In2AlP2As (P-3m1)

In2AlP2As was modelled from In2GaP2As (P-3m1; itself made from InP by substitution) by replacing Ga by Al.

Method
We optimised the atoms and lattice with plane-wave LDA in VASP, keeping the symmetry. For comparison we relaxed it with the machine-learned potential PET-MAD-S 1.6.

Computing times, on virtual CPUs of a shared server
Method | k-points | One run
LDA (VASP) | 12×12×4 | 2.6 min on 1 CPU
PET-MAD-S 1.6 | n/a | under 1 s on 1 CPU
One run is the wall time to compute the 6-atom cell from scratch, at fixed geometry with those k-points, plus any analysis of its bands, orbitals and charges, which differs between methods.

The density of states is a broadened average over interpolated bands, and can be 20% or more from the value at the Fermi level itself. The formation energy's elemental references include orthorhombic P.

Structure
data_In2AlP2As
_symmetry_space_group_name_H-M 'P-3m1'
_symmetry_Int_Tables_number 164
_cell_length_a 3.76
_cell_length_b 3.76
_cell_length_c 9.403
_cell_angle_alpha 90
_cell_angle_beta 90
_cell_angle_gamma 120
loop_
_atom_site_label
_atom_site_fract_x
_atom_site_fract_y
_atom_site_fract_z
P1 0.6667 0.3333 0.1417
Al1 0 0 0
As1 0 0 0.5
In1 0.3333 0.6667 0.3136

Properties
Formation energy (eV/atom): LDA gives −0.140, PET-MAD-S 1.6 gives −0.180
Volume per atom (Å³): LDA gives 19.19, PET-MAD-S 1.6 gives 19.80
Bulk modulus (GPa): PET-MAD-S 1.6 gives 82
Density of states at E_F (states/eV per atom): LDA gives 0.43

It has no band gap in LDA, and the states at the Fermi level are mainly As p and P p. The tight-binding model GFN1-xTB has no result, as it failed a test of convergence.

Stability
At 0 K, PET-MAD-S 1.6 finds no imaginary vibration in a supercell of 24 atoms.